Relaxed structures: AuCu7Sn8

One point defect at a time was put into AuCu7Sn8: Cu vacancy (site 2 of 5); Cu vacancy (site 4 of 5); H interstitial. The perfect cell has 32 atoms. Its lattice was held, and the atoms relaxed.

A neutral Cu vacancy (site 2 of 5) in AuCu7Sn8 (P2/m), 32-atom cell, relaxed in r2SCAN:
{"group": "C2/m", "cell": {"a": 10.164, "b": 16.747, "c": 8.821, "beta": 125.17}, "sites": [["Au", "4e", 0.25, 0.25, 0], ["Cu", "2b", 0, 0.5, 0], ["Cu", "4g", 0, 0.2481, 0], ["Cu", "4h", 0, 0.1236, 0.5], ["Cu", "4h", 0, 0.3757, 0.5], ["Cu", "4i", 0.2466, 0.5, 0.9981], ["Cu", "8j", 0.2451, 0.1223, 0.491], ["Sn", "4i", 0.2065, 0, 0.6683], ["Sn", "4i", 0.2077, 0.5, 0.6744], ["Sn", "8j", 0.0316, 0.3785, 0.8262], ["Sn", "8j", 0.0365, 0.1145, 0.8422], ["Sn", "8j", 0.2019, 0.2483, 0.6514]]}

A neutral Cu vacancy (site 2 of 5) in AuCu7Sn8 (P2/m), 32-atom cell, relaxed in PBEsol:
{"group": "C2/m", "cell": {"a": 10.104, "b": 16.677, "c": 8.763, "beta": 125.19}, "sites": [["Au", "4e", 0.25, 0.25, 0], ["Cu", "2a", 0, 0, 0], ["Cu", "4g", 0, 0.2523, 0], ["Cu", "4h", 0, 0.1241, 0.5], ["Cu", "4h", 0, 0.3761, 0.5], ["Cu", "4i", 0.246, 0, 0.9981], ["Cu", "8j", 0.2454, 0.3776, 0.4914], ["Sn", "4i", 0.2062, 0.5, 0.6671], ["Sn", "4i", 0.2089, 0, 0.6751], ["Sn", "8j", 0.0318, 0.1217, 0.8267], ["Sn", "8j", 0.0368, 0.3858, 0.8422], ["Sn", "8j", 0.2024, 0.2515, 0.652]]}

A neutral Cu vacancy (site 4 of 5) in AuCu7Sn8 (P2/m), 32-atom cell, relaxed in r2SCAN:
31
Lattice="5.0823 0 -7.2105 -5.0814 0 -7.2099 -5.0818 8.3734 0.0003" pbc="T T T"
Sn -1.325 2.012 -13.181
Sn 1.236 0.004 -12.052
Sn -3.812 4.138 -11.839
Cu -2.522 2.089 -10.8
Cu 0.001 2.082 -10.815
Cu -5.081 6.307 -10.815
Cu -2.538 6.321 -10.811
Sn -1.265 4.215 -9.688
Sn -1.235 0.004 -9.578
Sn -3.733 1.992 -8.481
Sn 1.326 2.012 -8.45
Sn -3.751 6.366 -8.436
Au -5.082 4.14 -7.285
Cu -2.541 4.191 -7.21
Cu 2.541 4.178 -7.21
Cu -7.622 8.335 -7.21
Cu -2.541 8.364 -7.21
Au 0.001 4.14 -7.135
Cu -5.079 8.372 -7.149
Sn -6.41 6.298 -5.983
Sn -1.33 6.366 -5.984
Sn -1.348 1.992 -5.939
Sn 1.227 0.098 -4.753
Sn -3.816 4.215 -4.733
Cu -2.559 2.089 -3.62
Cu -2.543 6.321 -3.609
Cu -5.082 6.353 -3.605
Sn -1.269 4.138 -2.581
Sn -1.226 0.098 -2.457
Sn -3.754 6.298 -1.227
Cu -5.085 8.372 -0.061

A neutral Cu vacancy (site 4 of 5) in AuCu7Sn8 (P2/m), 32-atom cell, relaxed in PBEsol:
31
Lattice="5.0534 0 -7.1628 -5.051 0 -7.161 -5.0522 8.3387 0.0009" pbc="T T T"
Sn -1.311 2.007 -13.098
Sn 1.229 0 -11.965
Sn -3.791 4.11 -11.762
Cu -2.502 2.076 -10.731
Cu 0.002 2.073 -10.743
Cu -5.05 6.271 -10.742
Cu -2.521 6.293 -10.74
Sn -1.258 4.195 -9.621
Sn -1.226 0 -9.521
Sn -3.724 1.988 -8.436
Sn 1.314 2.007 -8.387
Sn -3.732 6.339 -8.378
Au -5.052 4.128 -7.232
Cu -2.525 4.169 -7.161
Cu 2.527 4.166 -7.162
Cu -7.577 8.312 -7.161
Cu -2.525 8.331 -7.161
Cu 0.004 0.002 -7.106
Au 0.002 4.128 -7.091
Sn -1.326 1.988 -5.887
Sn -6.366 6.279 -5.944
Sn -1.318 6.339 -5.945
Sn 1.215 0.1 -4.716
Sn -3.792 4.195 -4.702
Cu -2.548 2.076 -3.592
Cu -5.052 6.323 -3.58
Cu -2.528 6.293 -3.583
Sn -1.259 4.11 -2.561
Sn -1.213 0.1 -2.446
Sn -3.737 6.279 -1.216
Cu -0.002 0.002 -0.056

A neutral H interstitial in AuCu7Sn8 (P2/m), 32-atom cell, relaxed in r2SCAN:
33
Lattice="5.0823 0 -7.2105 -5.0814 0 -7.2099 -5.0818 8.3734 0.0003" pbc="T T T"
Sn -1.279 2.019 -13.255
Sn 1.248 0.013 -12.073
Sn -3.767 4.343 -12.008
Cu -2.519 2.099 -10.856
Cu -0.007 2.08 -10.865
Cu -5.088 6.345 -10.833
Cu -2.529 6.368 -10.827
Sn -1.315 4.201 -9.739
Sn -1.273 0.013 -9.642
Sn -3.764 2.024 -8.465
Sn 1.32 2.019 -8.507
Sn -3.767 6.356 -8.475
Cu -0.012 0.014 -7.274
Cu 2.547 0.008 -7.26
Au 0 4.161 -7.259
Cu -7.63 8.36 -7.253
Au -5.079 4.198 -7.244
Cu -2.542 4.2 -7.246
Sn -1.355 2.022 -6.047
Sn -6.41 6.348 -6.02
Sn -1.302 6.341 -6.019
Sn -3.843 8.205 -4.935
Sn -3.784 4.189 -4.749
H 1.252 2.022 -4.633
Cu -2.536 2.074 -3.659
Cu -0.032 2.078 -3.632
Cu -5.094 6.275 -3.621
Cu -2.531 6.283 -3.626
Sn -1.288 4.193 -2.531
Sn -1.23 0.013 -2.417
Sn -3.766 6.338 -1.267
Cu -2.539 4.166 -0.052
Cu -5.075 8.358 -0.036

A neutral H interstitial in AuCu7Sn8 (P2/m), 32-atom cell, relaxed in PBEsol:
33
Lattice="5.0534 0 -7.1628 -5.051 0 -7.161 -5.0522 8.3387 0.0009" pbc="T T T"
Sn -1.276 2.009 -13.166
Sn 1.243 0.012 -11.985
Sn -3.747 4.334 -11.929
Cu -2.515 2.075 -10.793
Cu -0.009 2.07 -10.788
Cu -5.059 6.318 -10.754
Cu -2.511 6.342 -10.75
Sn -1.315 4.175 -9.675
Sn -1.266 0.01 -9.579
Sn -3.743 2.017 -8.413
Sn 1.312 2.01 -8.442
Sn -3.746 6.327 -8.409
Cu -0.008 0.013 -7.217
Cu 2.532 0.006 -7.206
Au -0.001 4.146 -7.215
Au -5.049 4.176 -7.191
Cu -2.528 4.177 -7.194
Cu -7.584 8.328 -7.202
Sn -1.338 2.014 -6.003
Sn -6.365 6.322 -5.98
Sn -1.297 6.313 -5.98
Sn -3.816 8.182 -4.873
H 1.241 2.082 -4.671
Sn -3.761 4.165 -4.715
Cu -2.519 2.061 -3.628
Cu -0.02 2.062 -3.618
Cu -5.064 6.238 -3.593
Cu -2.515 6.247 -3.598
Sn -1.271 4.168 -2.514
Sn -1.221 0.01 -2.404
Sn -3.744 6.311 -1.253
Cu -2.524 4.15 -0.053
Cu -5.045 8.323 -0.033
